Relaxed structures: InGa3Se4

In InGa3Se4, one In atom in 4 was replaced by Zn, Sn or Pb. All runs used one cell of 32 atoms, in which the atoms and the lattice relaxed.

InGa3Se4 (P3m1), relaxed in PBE+D3(BJ) (GPAW):
{"group": "P3m1", "cell": {"a": 3.835, "c": 16.175}, "sites": [["Ga", "1b", "1/3", "2/3", 0.8355], ["Ga", "1c", "2/3", "1/3", 0.173], ["Ga", "1c", "2/3", "1/3", 0.3247], ["In", "1b", "1/3", "2/3", 0.674], ["Se", "1b", "1/3", "2/3", 0.1013], ["Se", "1b", "1/3", "2/3", 0.3961], ["Se", "1c", "2/3", "1/3", 0.5879], ["Se", "1c", "2/3", "1/3", 0.9075]]}

Zn substituting for In in InGa3Se4 (P3m1), 1 in 4, spin-polarized, relaxed in PBE+D3(BJ) (GPAW):
{"group": "P3m1", "cell": {"a": 7.683, "c": 15.817}, "sites": [["Ga", "1a", 0, 0, 0.1792], ["Ga", "1c", "2/3", "1/3", 0.6721], ["Ga", "1c", "2/3", "1/3", 0.8277], ["Ga", "3d", 0.0017, 0.5008, 0.163], ["Ga", "3d", 0.1666, 0.3332, 0.8275], ["Ga", "3d", 0.1667, 0.3334, 0.672], ["In", "3d", 0.0014, 0.5007, 0.328], ["Se", "1a", 0, 0, 0.5997], ["Se", "1a", 0, 0, 0.9002], ["Se", "1c", "2/3", "1/3", 0.0911], ["Se", "1c", "2/3", "1/3", 0.4139], ["Se", "3d", 0.0002, 0.5001, 0.5997], ["Se", "3d", 0.0003, 0.5002, 0.9003], ["Se", "3d", 0.1612, 0.3223, 0.409], ["Se", "3d", 0.1633, 0.3266, 0.0941], ["Zn", "1a", 0, 0, 0.3348]]}

Sn substituting for In in InGa3Se4 (P3m1), 1 in 4, relaxed in PBE+D3(BJ) (GPAW):
{"group": "P3m1", "cell": {"a": 7.683, "c": 16.107}, "sites": [["Ga", "1a", 0, 0, 0.1574], ["Ga", "1c", "2/3", "1/3", 0.6755], ["Ga", "1c", "2/3", "1/3", 0.8281], ["Ga", "3d", 0.1664, 0.3327, 0.6756], ["Ga", "3d", 0.1664, 0.3328, 0.8283], ["Ga", "3d", 0.5022, 0.0044, 0.1624], ["In", "3d", 0.5042, 0.0084, 0.3251], ["Se", "1a", 0, 0, 0.6034], ["Se", "1a", 0, 0, 0.9005], ["Se", "1c", "2/3", "1/3", 0.089], ["Se", "1c", "2/3", "1/3", 0.4173], ["Se", "3d", 0.0001, 0.5001, 0.6038], ["Se", "3d", 0.1682, 0.3364, 0.4136], ["Se", "3d", 0.1684, 0.3368, 0.0914], ["Se", "3d", 0.5001, 0.0002, 0.9], ["Sn", "1a", 0, 0, 0.3279]]}

Pb substituting for In in InGa3Se4 (P3m1), 1 in 4, spin-polarized, relaxed in PBE+D3(BJ) (GPAW):
{"group": "P3m1", "cell": {"a": 7.708, "c": 16.213}, "sites": [["Ga", "1a", 0, 0, 0.1492], ["Ga", "1c", "2/3", "1/3", 0.676], ["Ga", "1c", "2/3", "1/3", 0.8273], ["Ga", "3d", 0.0027, 0.5013, 0.1643], ["Ga", "3d", 0.1667, 0.3335, 0.6759], ["Ga", "3d", 0.1669, 0.3338, 0.8275], ["In", "3d", 0.004, 0.502, 0.3267], ["Pb", "1a", 0, 0, 0.3272], ["Se", "1a", 0, 0, 0.6051], ["Se", "1a", 0, 0, 0.8981], ["Se", "1c", "2/3", "1/3", 0.0954], ["Se", "1c", "2/3", "1/3", 0.4096], ["Se", "3d", 0.173, 0.3461, 0.418], ["Se", "3d", 0.1733, 0.3466, 0.0882], ["Se", "3d", 0.5002, 0.0003, 0.6051], ["Se", "3d", 0.5002, 0.0004, 0.8984]]}
